Computed properties of RhPt8 (I4/mmm)

The starting structure is a calculated one from the Alexandria database (agm002309513).

How was it computed?
We optimised the atoms and lattice with plane-wave r2SCAN in our DFT code, keeping the symmetry. For comparison we relaxed it with the hybrid HSE06 (our DFT code) and PBEsol (our DFT code).

Computing times, on virtual CPUs of a shared AMD EPYC server
Method | k-points | One run
r2SCAN (our DFT code) | 8×8×8 | 53 s on 1 CPU
r2SCAN (VASP) | 8×8×8 | not given
PBEsol (our DFT code) | 8×8×8 | 35 s on 1 CPU
SCAN+rVV10 (VASP) | 8×8×8 | not given
r2SCAN+SOC (our DFT code) | 8×8×8 | 2.1 min on 2 CPUs
HSEsol (our DFT code) | 8×8×8 | 42 s on 16 CPUs
HSE06 (our DFT code) | 8×8×8 | 2.8 min on 12 CPUs
PBEsol+DMFT (w2dynamics) | 10×10×10 | not given
One run is the wall time to compute the 9-atom cell from scratch, at fixed geometry with those k-points, plus any analysis of its bands, orbitals and charges, which differs between methods. DMFT's k-points and times are for primitive cells, which can have fewer atoms, and one run covers its bands and all the iterations of its loop.

HSE06 tends to make a metal's bands too wide and its moments too large, so a GGA is often nearer to measurement. The density of states is a broadened average over interpolated bands, and can be 20% or more from the value at the Fermi level itself. The k-mesh alone can make changes of about 3% in the density of states, so its trend here is hardly resolved.

Where are the atoms?
The crystal is tetragonal (I4/mmm). Its primitive cell in extended XYZ format, in Å:
9
Lattice="1.9599 -4.1659 4.1659 1.9599 4.1659 -4.1659 -1.9599 4.1659 4.1659" pbc="T T T"
Rh 0 0 0
Pt 0 2.79 2.79
Pt 1.96 1.376 1.376
Pt 1.96 1.376 -1.376
Pt 1.96 -1.376 1.376
Pt 0 2.763 0
Pt 0 5.569 0
Pt 0 0 2.763
Pt 0 0 5.569

What does the calculation predict?
Property | Method and value
Formation energy (eV/atom) | r2SCAN gives −0.003, HSE06 gives 0.003, PBEsol gives −0.003
Volume per atom (Å³) | r2SCAN gives 15.12, HSE06 gives 14.96, PBEsol gives 14.86
Bulk modulus (GPa) | PBEsol gives 290
Density of states at E_F (states/eV per atom) | r2SCAN gives 1.81, HSE06 gives 1.44, PBEsol gives 1.84
Shear modulus (GPa) | PBEsol gives 78
Debye temperature from elasticity (K) | PBEsol gives 266

It has no band gap in r2SCAN, and the states at the Fermi level are mainly Pt d. It has none in HSEsol or HSE06 either. The tight-binding model GFN1-xTB disagrees on the volume per atom, giving 17.07 Å³. Dynamical mean-field theory (PBEsol+DMFT in w2dynamics; U = 4.5 eV and J = 0.67 eV on Rh d) describes the paramagnet at 600 K. Such results depend on U and J. The paramagnet is a Fermi liquid. It has a mass enhancement of 1.1 and no large unscreened d moment.

What is known of its stability?
At 0 K, PBEsol finds no imaginary vibration at the zone centre.